Relaxed structures: Y3CuAl3Ge2

One point defect at a time was put into Y3CuAl3Ge2: Al vacancy; Al-on-Ge antisite; Y vacancy. The perfect cell has 27 atoms. Its lattice was held, and the atoms relaxed.

Y3CuAl3Ge2 (P31m), relaxed in r2SCAN:
{"group": "P31m", "cell": {"a": 7.012, "c": 4.15}, "sites": [["Al", "3c", 0, 0.2299, 0.5003], ["Cu", "1a", 0, 0, 0.0003], ["Ge", "2b", "1/3", "2/3", 0.4996], ["Y", "3c", 0, 0.5974, 0.9998]]}

Y3CuAl3Ge2 (P31m), relaxed in PBEsol:
{"group": "P31m", "cell": {"a": 6.953, "c": 4.117}, "sites": [["Al", "3c", 0, 0.768, 0.4997], ["Cu", "1a", 0, 0, 0.9998], ["Ge", "2b", "1/3", "2/3", 0.5004], ["Y", "3c", 0, 0.4031, 0.0001]]}

Y3CuAl3Ge2 (P31m), relaxed in r2SCAN+rVV10+SOC:
{"group": "P31m", "cell": {"a": 6.988, "c": 4.141}, "sites": [["Al", "3c", 0, 0.7697, 0.4997], ["Cu", "1a", 0, 0, 0.9997], ["Ge", "2b", "1/3", "2/3", 0.5004], ["Y", "3c", 0, 0.4028, 0.0001]]}

A neutral Al vacancy in Y3CuAl3Ge2 (P31m), 27-atom cell, relaxed in r2SCAN:
26
Lattice="7.0118 0 4.1502 -3.5059 6.0724 4.1502 -3.5059 -6.0724 4.1502" pbc="T T T"
Al -0.77 -1.384 2.067
Al 1.584 -0.025 2.067
Y -2.058 3.564 4.048
Y -2.103 -3.611 4.139
Y 4.179 0.016 4.139
Y -2.808 0.058 4.139
Y 1.354 2.461 4.139
Cu -3.446 5.969 4.109
Y 1.432 -2.48 4.185
Cu 0.056 -0.097 4.214
Ge -0.049 -4.028 6.248
Ge 3.513 -1.972 6.248
Ge -3.463 -1.948 6.204
Al -0.806 1.396 6.179
Ge 3.419 2.026 6.204
Ge -3.512 2.085 6.214
Ge -0.05 4.084 6.214
Al -0.825 -1.408 6.256
Al 1.632 0.011 6.256
Y -2.83 0.035 8.312
Cu 0.002 -0.003 8.295
Y 1.384 2.468 8.312
Y 1.447 -2.506 8.37
Al -0.824 -1.417 10.352
Al 1.639 0.005 10.352
Al -0.789 1.366 10.444

A neutral Al vacancy in Y3CuAl3Ge2 (P31m), 27-atom cell, relaxed in PBEsol:
26
Lattice="6.9535 0 4.1173 -3.4767 6.0219 4.1173 -3.4767 -6.0219 4.1173" pbc="T T T"
Al -0.782 -1.366 2.052
Al 1.574 -0.005 2.052
Y -2.041 3.535 4.022
Y -2.079 -3.578 4.109
Y 1.418 -2.457 4.149
Y 4.138 0.011 4.109
Y -2.786 0.055 4.106
Y 1.346 2.441 4.106
Cu -3.423 5.929 4.072
Cu 0.05 -0.087 4.183
Al -0.809 1.401 6.139
Ge -0.04 -4 6.198
Ge 3.484 -1.965 6.198
Ge -3.437 -1.948 6.156
Al -0.822 -1.41 6.207
Al 1.632 0.007 6.207
Ge 3.406 2.003 6.156
Ge -3.48 2.065 6.165
Ge -0.048 4.046 6.165
Y -2.813 0.032 8.243
Cu 0.002 -0.004 8.231
Y 1.379 2.452 8.243
Y 1.439 -2.492 8.301
Al -0.827 -1.418 10.27
Al 1.641 0.007 10.27
Al -0.792 1.371 10.351

A neutral Al-on-Ge antisite in Y3CuAl3Ge2 (P31m), 27-atom cell, relaxed in r2SCAN:
{"group": "R3", "cell": {"a": 12.145, "c": 12.451}, "sites": [["Al", "3a", 0, 0, 0.4997], ["Al", "9b", 0.1505, 0.409, 0.8333], ["Al", "9b", 0.1538, 0.4097, 0.5003], ["Al", "9b", 0.1568, 0.4136, 0.1663], ["Cu", "9b", 0, 0.333, 0], ["Ge", "3a", 0, 0, 0.1657], ["Ge", "3a", 0, 0, 0.8347], ["Ge", "9b", 0.0008, 0.6684, 0.5], ["Y", "9b", 0.0642, 0.865, 0.0002], ["Y", "9b", 0.0645, 0.8649, 0.3309], ["Y", "9b", 0.0648, 0.8657, 0.6689]]}

A neutral Al-on-Ge antisite in Y3CuAl3Ge2 (P31m), 27-atom cell, relaxed in PBEsol:
{"group": "R3", "cell": {"a": 12.044, "c": 12.352}, "sites": [["Al", "3a", 0, 0, 0.1665], ["Al", "9b", 0.1525, 0.4099, 0.5001], ["Al", "9b", 0.1551, 0.4107, 0.1669], ["Al", "9b", 0.1573, 0.4133, 0.8331], ["Cu", "9b", 0.0001, 0.3329, "2/3"], ["Ge", "3a", 0, 0, 0.5009], ["Ge", "3a", 0, 0, 0.8327], ["Ge", "9b", 0.0006, 0.6682, 0.1666], ["Y", "9b", 0.0637, 0.8649, 0.6669], ["Y", "9b", 0.0642, 0.8646, 0.9977], ["Y", "9b", 0.0646, 0.8653, 0.3355]]}

A neutral Y vacancy in Y3CuAl3Ge2 (P31m), 27-atom cell, relaxed in r2SCAN:
26
Lattice="7.0118 0 4.1502 -3.5059 6.0724 4.1502 -3.5059 -6.0724 4.1502" pbc="T T T"
Al -0.818 -1.378 2.058
Al 1.602 0.02 2.058
Al -0.826 1.431 2.065
Y 1.415 -2.451 4.113
Y -2.88 -0.038 4.145
Y 1.473 2.475 4.145
Y -2.13 -3.599 4.157
Cu -0.001 0.001 4.163
Y 4.182 0.045 4.157
Y -2.083 3.609 4.191
Ge 0.014 -4.026 6.24
Ge -3.541 -2.031 6.202
Ge 3.48 -2.026 6.24
Al -0.783 1.356 6.223
Ge -3.534 2.02 6.234
Ge 3.53 2.051 6.202
Ge 0.017 4.07 6.234
Al -0.817 -1.422 6.274
Al 1.64 -0.003 6.274
Cu 0.04 -0.07 8.313
Y -2.827 0.01 8.3
Y 1.405 2.453 8.3
Al -0.797 -1.421 10.342
Al 1.629 -0.02 10.342
Al -0.807 1.397 10.389
Cu 0.004 -0.008 12.42

A neutral Y vacancy in Y3CuAl3Ge2 (P31m), 27-atom cell, relaxed in PBEsol:
26
Lattice="6.9535 0 4.1173 -3.4767 6.0219 4.1173 -3.4767 -6.0219 4.1173" pbc="T T T"
Al -0.817 -1.384 2.044
Al 1.607 0.016 2.044
Al -0.823 1.425 2.043
Y -2.098 -3.569 4.129
Y 1.407 -2.438 4.08
Y -2.852 -0.031 4.106
Cu 0.002 -0.003 4.131
Y 4.14 0.033 4.129
Y 1.453 2.455 4.106
Y -2.065 3.576 4.158
Ge -3.521 -2.013 6.141
Ge 3.504 2.042 6.141
Ge 0.025 -3.989 6.203
Ge 3.442 -2.017 6.203
Al -0.819 -1.417 6.223
Al 1.637 0.001 6.223
Al -0.788 1.365 6.174
Ge -3.5 2.002 6.183
Ge 0.016 4.033 6.183
Cu 0.035 -0.061 8.247
Y -2.811 0.01 8.235
Y 1.397 2.439 8.235
Al -0.8 -1.419 10.26
Al 1.629 -0.016 10.26
Al -0.807 1.397 10.313
Cu 0.006 -0.011 12.325

A neutral Y vacancy in Y3CuAl3Ge2 (P31m), 27-atom cell, relaxed in r2SCAN+rVV10+SOC:
26
Lattice="6.9884 0 4.1413 -3.4942 6.0521 4.1413 -3.4942 -6.0521 4.1413" pbc="T T T"
Al -0.817 -1.376 2.054
Al 1.601 0.02 2.054
Al -0.825 1.429 2.057
Y -2.12 -3.586 4.148
Y 1.411 -2.444 4.103
Y -2.871 -0.037 4.136
Y 4.166 0.043 4.148
Y 1.467 2.468 4.136
Cu -0.001 0.001 4.154
Y -2.075 3.594 4.183
Ge 0.018 -4.01 6.229
Ge -3.533 -2.025 6.186
Ge 3.464 -2.021 6.229
Al -0.782 1.355 6.211
Ge -3.521 2.013 6.22
Ge 3.52 2.047 6.186
Ge 0.017 4.056 6.22
Al -0.815 -1.419 6.261
Al 1.637 -0.004 6.261
Cu 0.04 -0.07 8.295
Y -2.821 0.009 8.282
Y 1.402 2.447 8.282
Al -0.795 -1.418 10.319
Al 1.626 -0.021 10.319
Al -0.806 1.397 10.369
Cu 0.005 -0.009 12.394
